Relaxed structures: AlN

Biaxial strain was applied to AlN in the (10-10) plane. Positive strain is tensile. The atoms and the rest of the lattice relaxed, so that the only stress is the imposed one.

AlN (P63mc), -0.5% biaxial strain in the (10-10) plane, relaxed in PBEsol (Quantum ESPRESSO):
{"group": "Cmc2_1", "cell": {"a": 3.099, "b": 5.413, "c": 4.964}, "sites": [["Al", "4a", 0, 0.3336, 0.0013], ["N", "4a", 0, 0.3341, 0.6187]]}

AlN (P63mc), -0.5% biaxial strain in the (10-10) plane, relaxed in PBE+D4 (VASP):
{"group": "Cmc2_1", "cell": {"a": 3.09, "b": 5.396, "c": 4.949}, "sites": [["Al", "4a", 0, 0.3336, 0.0014], ["N", "4a", 0, 0.3341, 0.6186]]}

AlN (P63mc), -0.5% biaxial strain in the (10-10) plane, relaxed in PBE+D3(BJ) (CP2K):
{"group": "Cmc2_1", "cell": {"a": 3.09, "b": 5.395, "c": 4.951}, "sites": [["Al", "4a", 0, 0.3336, 0.0013], ["N", "4a", 0, 0.3341, 0.6187]]}

AlN (P63mc), +0.5% biaxial strain in the (10-10) plane, relaxed in PBEsol (Quantum ESPRESSO):
{"group": "Cmc2_1", "cell": {"a": 3.13, "b": 5.378, "c": 5.014}, "sites": [["Al", "4a", 0, 0.3331, 0.4995], ["N", "4a", 0, 0.3325, 0.8805]]}

AlN (P63mc), +0.5% biaxial strain in the (10-10) plane, relaxed in PBE+D4 (VASP):
{"group": "Cmc2_1", "cell": {"a": 3.121, "b": 5.362, "c": 4.998}, "sites": [["Al", "4a", 0, 0.3331, 0.0005], ["N", "4a", 0, 0.3325, 0.6195]]}

AlN (P63mc), +0.5% biaxial strain in the (10-10) plane, relaxed in PBE+D3(BJ) (CP2K):
{"group": "Cmc2_1", "cell": {"a": 3.121, "b": 5.363, "c": 5.0}, "sites": [["Al", "4a", 0, 0.3331, 0.4995], ["N", "4a", 0, 0.3325, 0.8805]]}

AlN (P63mc), +1% biaxial strain in the (10-10) plane, relaxed in PBEsol (Quantum ESPRESSO):
{"group": "Cmc2_1", "cell": {"a": 3.146, "b": 5.361, "c": 5.039}, "sites": [["Al", "4a", 0, 0.3329, 0.4999], ["N", "4a", 0, 0.3317, 0.8801]]}

AlN (P63mc), +1% biaxial strain in the (10-10) plane, relaxed in PBE+D4 (VASP):
{"group": "Cmc2_1", "cell": {"a": 3.137, "b": 5.346, "c": 5.023}, "sites": [["Al", "4a", 0, 0.3329, 0.0002], ["N", "4a", 0, 0.3317, 0.6198]]}

AlN (P63mc), +1% biaxial strain in the (10-10) plane, relaxed in PBE+D3(BJ) (CP2K):
{"group": "Cmc2_1", "cell": {"a": 3.137, "b": 5.347, "c": 5.025}, "sites": [["Al", "4a", 0, 0.3329, 0.4999], ["N", "4a", 0, 0.3317, 0.8801]]}

AlN (P63mc), +1% biaxial strain in the (10-10) plane, other dimensions held, relaxed in PBEsol (Quantum ESPRESSO):
{"group": "Cmc2_1", "cell": {"a": 3.146, "b": 5.395, "c": 5.039}, "sites": [["Al", "4a", 0, 0.3331, 0.4996], ["N", "4a", 0, 0.3324, 0.8804]]}

AlN (P63mc), +1% biaxial strain in the (10-10) plane, other dimensions held, relaxed in PBE+D4 (VASP):
{"group": "Cmc2_1", "cell": {"a": 3.137, "b": 5.379, "c": 5.023}, "sites": [["Al", "4a", 0, 0.3331, 0.0004], ["N", "4a", 0, 0.3324, 0.6196]]}

AlN (P63mc), +1% biaxial strain in the (10-10) plane, other dimensions held, relaxed in PBE+D3(BJ) (CP2K):
{"group": "Cmc2_1", "cell": {"a": 3.137, "b": 5.379, "c": 5.025}, "sites": [["Al", "4a", 0, 0.3331, 0.4996], ["N", "4a", 0, 0.3324, 0.8804]]}
